Relaxed structures: WMoS2Te2

One point defect at a time was put into WMoS2Te2: Mo vacancy (next to 6 S); W-on-Mo antisite (next to 6 S); Mo vacancy (next to 3 S and 3 Te). The perfect cell has 36 atoms. Its lattice was held, and the atoms relaxed.

WMoS2Te2 (P3m1), relaxed in PBE+D3(BJ) (VASP):
{"group": "P3m1", "cell": {"a": 3.317, "c": 25.867}, "sites": [["Mo", "1a", 0, 0, 0.6074], ["Mo", "1b", "1/3", "2/3", 0.3798], ["S", "1a", 0, 0, 0.3213], ["S", "1a", 0, 0, 0.4382], ["S", "1a", 0, 0, 0.9396], ["S", "1b", "1/3", "2/3", 0.5502], ["Te", "1a", 0, 0, 0.8076], ["Te", "1b", "1/3", "2/3", 0.0572], ["Te", "1b", "1/3", "2/3", 0.2047], ["Te", "1b", "1/3", "2/3", 0.6813], ["W", "1a", 0, 0, 0.1309], ["W", "1b", "1/3", "2/3", 0.882]]}

A neutral Mo vacancy (next to 6 S) in WMoS2Te2 (P3m1), 36-atom cell, relaxed in PBE+D3(BJ) (VASP):
{"group": "P31m", "cell": {"a": 5.745, "c": 25.867}, "sites": [["Mo", "2b", "1/3", "2/3", 0.3748], ["Mo", "3c", 0, 0.333, 0.6046], ["S", "1a", 0, 0, 0.547], ["S", "2b", "1/3", "2/3", 0.5477], ["S", "3c", 0, 0.3333, 0.9402], ["S", "3c", 0, 0.3478, 0.3197], ["S", "3c", 0, 0.3985, 0.4373], ["Te", "1a", 0, 0, 0.0613], ["Te", "1a", 0, 0, 0.2085], ["Te", "1a", 0, 0, 0.6788], ["Te", "2b", "1/3", "2/3", 0.0607], ["Te", "2b", "1/3", "2/3", 0.2095], ["Te", "2b", "1/3", "2/3", 0.6786], ["Te", "3c", 0, 0.3333, 0.808], ["W", "1a", 0, 0, 0.8826], ["W", "2b", "1/3", "2/3", 0.8826], ["W", "3c", 0, 0.3351, 0.135]]}

A neutral W-on-Mo antisite (next to 6 S) in WMoS2Te2 (P3m1), 36-atom cell, relaxed in PBE+D3(BJ) (VASP):
{"group": "P31m", "cell": {"a": 5.745, "c": 25.867}, "sites": [["Mo", "2b", "1/3", "2/3", 0.3799], ["Mo", "3c", 0, 0.3334, 0.6074], ["S", "1a", 0, 0, 0.5503], ["S", "2b", "1/3", "2/3", 0.5503], ["S", "3c", 0, 0.3318, 0.3214], ["S", "3c", 0, 0.3319, 0.4384], ["S", "3c", 0, 0.3333, 0.9396], ["Te", "1a", 0, 0, 0.057], ["Te", "1a", 0, 0, 0.2044], ["Te", "1a", 0, 0, 0.6814], ["Te", "2b", "1/3", "2/3", 0.057], ["Te", "2b", "1/3", "2/3", 0.2045], ["Te", "2b", "1/3", "2/3", 0.6814], ["Te", "3c", 0, 0.3333, 0.8076], ["W", "1a", 0, 0, 0.38], ["W", "1a", 0, 0, 0.8819], ["W", "2b", "1/3", "2/3", 0.8819], ["W", "3c", 0, 0.3334, 0.1307]]}

A neutral Mo vacancy (next to 3 S and 3 Te) in WMoS2Te2 (P3m1), 36-atom cell, spin-polarized, relaxed in PBE+D3(BJ) (VASP):
{"group": "P31m", "cell": {"a": 5.745, "c": 25.867}, "sites": [["Mo", "2b", "1/3", "2/3", 0.5996], ["Mo", "3c", 0, 0.6665, 0.3809], ["S", "1a", 0, 0, 0.3224], ["S", "1a", 0, 0, 0.4393], ["S", "1a", 0, 0, 0.9405], ["S", "2b", "1/3", "2/3", 0.3223], ["S", "2b", "1/3", "2/3", 0.4395], ["S", "2b", "1/3", "2/3", 0.9408], ["S", "3c", 0, 0.6668, 0.5503], ["Te", "1a", 0, 0, 0.8086], ["Te", "2b", "1/3", "2/3", 0.8085], ["Te", "3c", 0, 0.6667, 0.2053], ["Te", "3c", 0, 0.6667, 0.0574], ["Te", "3c", 0, 0.6712, 0.6783], ["W", "1a", 0, 0, 0.1314], ["W", "2b", "1/3", "2/3", 0.1314], ["W", "3c", 0, 0.6661, 0.8833]]}
